Monoclinic V4AuO10 from first principles

The starting structure is that of V4HgO10 (C2/m), with Hg replaced by Au.

VASP relaxed the atoms and the lattice in PBE+U, with PBE PAW potentials (O, V_pv, Au), a 520 eV cutoff, Gaussian smearing of 0.05 eV, U = 3.25 eV on V d and 6×2×6 k-points along the computed cell's own vectors. r2SCAN was run once at that geometry, with no U, from the same starting spins. The spins are collinear and spin–orbit coupling is left out, so no moment has an orbital part. An atom's moment is the part within a sphere round it, so the atoms' moments needn't add up to the cell's. In a test, such moments on V to Ni lay typically 0.2 to 0.4 μB from measured ordered moments. In a test, a search of spin orders like the one below ended with antiparallel spins for three in four known antiferromagnets, and with parallel ones for seven in eight ferromagnets.

Computing times, on virtual CPUs of a shared Intel Xeon server
Method | k-points | Work | Runs | Total CPU time
PBE+U (VASP) | 6×2×6 | 1 cell of 30 atoms, relaxed | 5 | 15 h
r2SCAN (VASP) | 6×2×6 | 1 cell of 30 atoms, fixed geometry | 1 | 4.4 h
A total includes any relaxation, mostly from another method's geometry, and further runs for band edges, spin states, other properties or references, whose cells and meshes can differ.

A machine-learned potential finds that the relaxed structure, once disturbed, distorts and gains about 48 meV per atom or more. The PBE+U formation energy is against the pure elements, each relaxed by the same method but with no U on V. It includes the fitted corrections of Wang et al. (2021) that the Materials Project uses: −0.687 eV for each O and −1.700 eV for each V. In a test on known compounds, such values lay typically 0.05 eV per atom from measured enthalpies, and over 0.18 in one case of ten. It doesn't show whether the crystal is stable against other compounds.

The crystal is monoclinic, C2/m (No. 12), with a = 20.367 Å, b = 3.675 Å, c = 9.940 Å, β = 95.0°. These and the sites are of the conventional cell, and the computed one has 30 atoms.

Element | Site | Position | Spin moment in PBE+U (μB) | Spin moment in r2SCAN (μB)
O | 4i | 0.1764, 0, 0.6412 | −0.01 | −0.04
O | 4i | 0.2172, 0, 0.2875 | −0.01 | −0.02
O | 4i | 0.3036, 0, 0.5547 | −0.01 | −0.02
O | 4i | 0.6496, 0, 0.1237 | −0.04 | −0.04
O | 4i | 0.5199, 0, 0.1251 | −0.01 | −0.02
O | 4i | 0.9197, 0, 0.0424 | 0.00 | 0.00
O | 4i | 0.3837, 0, 0.1819 | 0.00 | −0.02
O | 4i | 0.0933, 0, 0.4020 | 0.00 | −0.03
O | 4i | 0.7874, 0, 0.1126 | −0.10 | −0.10
O | 4i | 0.0450, 0, 0.6719 | −0.01 | −0.03
V | 4i | 0.1748, 0, 0.4508 | 0.05 | 0.24
V | 4i | 0.5795, 0, 0.0173 | 0.10 | 0.13
V | 4i | 0.7343, 0, 0.2318 | 0.99 | 0.76
V | 4i | 0.1163, 0, 0.7781 | 0.02 | 0.17
Au | 4i | 0.5204, 0, 0.3699 | −0.01 | −0.03

Property | Method and value
Net spin moment of the 30-atom cell | PBE+U gives 2.00 μB, r2SCAN gives 2.00 μB
Formation energy | PBE+U gives −2.052 eV/atom
Volume | PBE+U gives 12.35 Å³ per atom

In PBE+U the state given has parallel spins, and a gap at the computed k-points. Its spins started with sizes of 3 μB on V. The crystal was first relaxed from a start with parallel spins, and one other pattern of signs was then tried at that geometry. The first state is the one given. The other had antiparallel spins that cancel, and lay within 1 meV per atom of V of it, above or below. So small a difference leaves the true order open. The relaxation kept the symmetry of the atoms and their starting spins. Any distortions of under 0.02 Å were then averaged out.